Crystal record: Sn2BiAsSe2S3 (Cm)

This crystal was modelled from Sn2BiSbSe5 (Cm; itself made from Ge2Sb2Te5 by substitution) by replacing 60% of the Se by S in an ordered pattern, then replacing Sb by As.

We optimised the atoms and lattice with plane-wave PBEsol in GPAW, keeping the symmetry. For comparison we relaxed it with the machine-learned potential PET-OMat-S and r2SCAN (VASP).

Computing times, on virtual CPUs of a shared Intel Xeon server
Method | k-points | One run
PBEsol (GPAW) | 5×5×4 | 3.6 min on 4 CPUs
r2SCAN (VASP) | 5×5×4 | not given
HSE06 (VASP) | 3×3×2 | not given
PET-OMat-S | n/a | under 1 s on 1 CPU
One run is the wall time to compute the 9-atom cell from scratch, at fixed geometry with those k-points, plus any analysis of its bands, orbitals and charges, which differs between methods.

Spin-orbit coupling is left out of the properties listed below, though the crystal holds Bi. The formation energy's elemental references include the S8 molecule. Optical values are for the mean permittivity over polarisations, from direct transitions, broadened by 0.1 eV or more, and lack excitons, local fields and phonons. They have a k-mesh of their own, which can leave them a few per cent off. The onset of absorption is not the band gap. In tests on known crystals, it was typically 23% too low in PBEsol and 8% too low in r2SCAN. They have a k-mesh of their own (8×8×6), which can leave them a few per cent off. Free electrons have Gaussian fillings of 0.2 eV here, and an assumed damping of 0.1 eV. In tests on known metals, the reflectance of orange or red light was typically 5 points off, but up to 30 in coloured ones such as copper and gold.

{"space_group": "Cm (No. 8)", "abc_angstrom": [12.568, 5.682, 8.928], "angles": [90, 134.54, 90], "sites": [["Se", "2a", 0.4078, 0, 0.6014], ["S", "2a", 0.1949, 0, 0.7944], ["S", "2a", 0.0081, 0, 0.0071], ["S", "2a", 0.8067, 0, 0.2379], ["Se", "2a", 0.6327, 0, 0.439], ["Sn", "2a", 0.4759, 0, 0.9831], ["Sn", "2a", 0.2758, 0, 0.1635], ["As", "2a", 0.8892, 0, 0.5636], ["Bi", "2a", 0.1088, 0, 0.41]]}

At 0 K, PET-OMat-S finds it unstable, with imaginary vibration at the zone centre (down to 46i cm⁻¹).

Property | PBEsol | PET-OMat-S | r2SCAN
Band gap (eV) | 0.00 | n/a | 0.26
Formation energy (eV/atom) | −0.298 | −0.279 | −0.290
Volume per atom (Å³) | 25.25 | 27.50 | 27.29
Onset of strong absorption (10 per μm), in eV | n/a | n/a | 0.57
Reflectance at 589 nm (%) | 55.8 | n/a | 45.0
Refractive index at 589 nm | 3.70 | n/a | 3.61

It has no band gap in PBEsol.